Relaxed structures: TiS3

Biaxial strain was applied to TiS3 in the (001) plane. Positive strain is tensile. The atoms and the rest of the lattice relaxed, so that the only stress is the imposed one.

TiS3 (P21/m), -1.5% biaxial strain in the (001) plane, relaxed in PBE+D3(BJ) (VASP):
{"group": "P2_1/m", "cell": {"a": 4.824, "b": 3.324, "c": 8.719, "beta": 97.06}, "sites": [["S", "2e", 0.1167, 0.25, 0.833], ["S", "2e", 0.2381, 0.25, 0.4487], ["S", "2e", 0.4611, 0.75, 0.1737], ["Ti", "2e", 0.2845, 0.75, 0.6559]]}

TiS3 (P21/m), -0.75% biaxial strain in the (001) plane, relaxed in PBE+D3(BJ) (VASP):
{"group": "P2_1/m", "cell": {"a": 4.861, "b": 3.35, "c": 8.693, "beta": 97.13}, "sites": [["S", "2e", 0.1178, 0.25, 0.8324], ["S", "2e", 0.238, 0.25, 0.4485], ["S", "2e", 0.4633, 0.75, 0.1741], ["Ti", "2e", 0.2843, 0.75, 0.6555]]}

TiS3 (P21/m), +0.75% biaxial strain in the (001) plane, relaxed in PBE+D3(BJ) (VASP):
{"group": "P2_1/m", "cell": {"a": 4.934, "b": 3.4, "c": 8.639, "beta": 97.12}, "sites": [["S", "2e", 0.1186, 0.25, 0.8313], ["S", "2e", 0.2381, 0.25, 0.4482], ["S", "2e", 0.4688, 0.75, 0.1749], ["Ti", "2e", 0.2832, 0.75, 0.6548]]}

TiS3 (P21/m), +1.5% biaxial strain in the (001) plane, relaxed in PBE+D3(BJ) (VASP):
{"group": "P2_1/m", "cell": {"a": 4.971, "b": 3.426, "c": 8.611, "beta": 97.15}, "sites": [["S", "2e", 0.1196, 0.25, 0.8308], ["S", "2e", 0.2381, 0.25, 0.4481], ["S", "2e", 0.471, 0.75, 0.1753], ["Ti", "2e", 0.2829, 0.75, 0.6544]]}

TiS3 (P21/m), +1.5% biaxial strain in the (001) plane, other dimensions held, relaxed in PBE+D3(BJ) (VASP):
{"group": "P2_1/m", "cell": {"a": 4.971, "b": 3.426, "c": 8.669, "beta": 97.27}, "sites": [["S", "2e", 0.1204, 0.25, 0.829], ["S", "2e", 0.238, 0.25, 0.4485], ["S", "2e", 0.47, 0.75, 0.1763], ["Ti", "2e", 0.2836, 0.75, 0.6538]]}
